Relaxed structures: CoAu2Cu3Sn6

One point defect at a time was put into CoAu2Cu3Sn6: Cu vacancy (next to 1 Au, 1 Cu and 6 Sn); Sn vacancy (site 3 of 6); Au vacancy (next to 1 Co, 1 Cu and 6 Sn). The perfect cell has 36 atoms. Its lattice was held, and the atoms relaxed.

A neutral Cu vacancy (next to 1 Au, 1 Cu and 6 Sn) in CoAu2Cu3Sn6 (P3m1), 36-atom cell, relaxed in r2SCAN:
{"group": "P31m", "cell": {"a": 7.183, "c": 15.714}, "sites": [["Au", "1a", 0, 0, 0.4968], ["Au", "1a", 0, 0, 0.8387], ["Au", "2b", "1/3", "2/3", 0.4933], ["Au", "2b", "1/3", "2/3", 0.8407], ["Co", "1a", 0, 0, 0.0057], ["Co", "2b", "1/3", "2/3", 0.0091], ["Cu", "1a", 0, 0, 0.1635], ["Cu", "1a", 0, 0, 0.6684], ["Cu", "2b", "1/3", "2/3", 0.1653], ["Cu", "2b", "1/3", "2/3", 0.3236], ["Cu", "2b", "1/3", "2/3", 0.6675], ["Sn", "3c", 0, 0.3203, 0.2468], ["Sn", "3c", 0, 0.333, 0.9418], ["Sn", "3c", 0, 0.3352, 0.5891], ["Sn", "3c", 0, 0.6657, 0.7456], ["Sn", "3c", 0, 0.6672, 0.0798], ["Sn", "3c", 0, 0.6833, 0.3984]]}

A neutral Cu vacancy (next to 1 Au, 1 Cu and 6 Sn) in CoAu2Cu3Sn6 (P3m1), 36-atom cell, relaxed in PBEsol:
{"group": "P31m", "cell": {"a": 7.145, "c": 15.608}, "sites": [["Au", "1a", 0, 0, 0.4972], ["Au", "1a", 0, 0, 0.8387], ["Au", "2b", "1/3", "2/3", 0.4933], ["Au", "2b", "1/3", "2/3", 0.8407], ["Co", "1a", 0, 0, 0.006], ["Co", "2b", "1/3", "2/3", 0.0091], ["Cu", "1a", 0, 0, 0.1636], ["Cu", "1a", 0, 0, 0.6685], ["Cu", "2b", "1/3", "2/3", 0.1655], ["Cu", "2b", "1/3", "2/3", 0.3238], ["Cu", "2b", "1/3", "2/3", 0.6676], ["Sn", "3c", 0, 0.3207, 0.2465], ["Sn", "3c", 0, 0.333, 0.9409], ["Sn", "3c", 0, 0.3355, 0.5886], ["Sn", "3c", 0, 0.6657, 0.746], ["Sn", "3c", 0, 0.6669, 0.0803], ["Sn", "3c", 0, 0.6835, 0.3985]]}

A neutral Sn vacancy (site 3 of 6) in CoAu2Cu3Sn6 (P3m1), 36-atom cell, relaxed in r2SCAN:
{"group": "P31m", "cell": {"a": 7.183, "c": 15.714}, "sites": [["Au", "3c", 0, 0.661, 0.8378], ["Au", "3c", 0, 0.6715, 0.4996], ["Co", "3c", 0, 0.6679, 0.0061], ["Cu", "3c", 0, 0.6614, 0.325], ["Cu", "3c", 0, 0.6666, 0.1639], ["Cu", "3c", 0, 0.6707, 0.6674], ["Sn", "1a", 0, 0, 0.2478], ["Sn", "1a", 0, 0, 0.9379], ["Sn", "2b", "1/3", "2/3", 0.2465], ["Sn", "2b", "1/3", "2/3", 0.5899], ["Sn", "2b", "1/3", "2/3", 0.9392], ["Sn", "3c", 0, 0.3269, 0.4057], ["Sn", "3c", 0, 0.3294, 0.7417], ["Sn", "3c", 0, 0.333, 0.077]]}

A neutral Sn vacancy (site 3 of 6) in CoAu2Cu3Sn6 (P3m1), 36-atom cell, relaxed in PBEsol:
{"group": "P31m", "cell": {"a": 7.145, "c": 15.608}, "sites": [["Au", "3c", 0, 0.6616, 0.8378], ["Au", "3c", 0, 0.6737, 0.4997], ["Co", "3c", 0, 0.6678, 0.0062], ["Cu", "3c", 0, 0.6621, 0.3253], ["Cu", "3c", 0, 0.6668, 0.1641], ["Cu", "3c", 0, 0.6718, 0.6672], ["Sn", "1a", 0, 0, 0.2473], ["Sn", "1a", 0, 0, 0.937], ["Sn", "2b", "1/3", "2/3", 0.2459], ["Sn", "2b", "1/3", "2/3", 0.5893], ["Sn", "2b", "1/3", "2/3", 0.9384], ["Sn", "3c", 0, 0.3291, 0.406], ["Sn", "3c", 0, 0.3302, 0.742], ["Sn", "3c", 0, 0.333, 0.0777]]}

A neutral Au vacancy (next to 1 Co, 1 Cu and 6 Sn) in CoAu2Cu3Sn6 (P3m1), 36-atom cell, relaxed in r2SCAN:
{"group": "P31m", "cell": {"a": 7.183, "c": 15.714}, "sites": [["Au", "1a", 0, 0, 0.4969], ["Au", "2b", "1/3", "2/3", 0.4968], ["Au", "2b", "1/3", "2/3", 0.8388], ["Co", "1a", 0, 0, 0.0086], ["Co", "2b", "1/3", "2/3", 0.0054], ["Cu", "1a", 0, 0, 0.1643], ["Cu", "1a", 0, 0, 0.3244], ["Cu", "1a", 0, 0, 0.6697], ["Cu", "2b", "1/3", "2/3", 0.163], ["Cu", "2b", "1/3", "2/3", 0.3229], ["Cu", "2b", "1/3", "2/3", 0.6694], ["Sn", "3c", 0, 0.3206, 0.9371], ["Sn", "3c", 0, 0.3339, 0.2438], ["Sn", "3c", 0, 0.3354, 0.5934], ["Sn", "3c", 0, 0.6618, 0.0756], ["Sn", "3c", 0, 0.6654, 0.4015], ["Sn", "3c", 0, 0.6793, 0.7497]]}

A neutral Au vacancy (next to 1 Co, 1 Cu and 6 Sn) in CoAu2Cu3Sn6 (P3m1), 36-atom cell, relaxed in PBEsol:
{"group": "P31m", "cell": {"a": 7.145, "c": 15.608}, "sites": [["Au", "1a", 0, 0, 0.4969], ["Au", "2b", "1/3", "2/3", 0.4972], ["Au", "2b", "1/3", "2/3", 0.8387], ["Co", "1a", 0, 0, 0.0085], ["Co", "2b", "1/3", "2/3", 0.0051], ["Cu", "1a", 0, 0, 0.1643], ["Cu", "1a", 0, 0, 0.3245], ["Cu", "1a", 0, 0, 0.6688], ["Cu", "2b", "1/3", "2/3", 0.1628], ["Cu", "2b", "1/3", "2/3", 0.323], ["Cu", "2b", "1/3", "2/3", 0.6701], ["Sn", "3c", 0, 0.3193, 0.9354], ["Sn", "3c", 0, 0.3336, 0.243], ["Sn", "3c", 0, 0.3357, 0.5931], ["Sn", "3c", 0, 0.6622, 0.0759], ["Sn", "3c", 0, 0.6656, 0.402], ["Sn", "3c", 0, 0.6834, 0.7517]]}
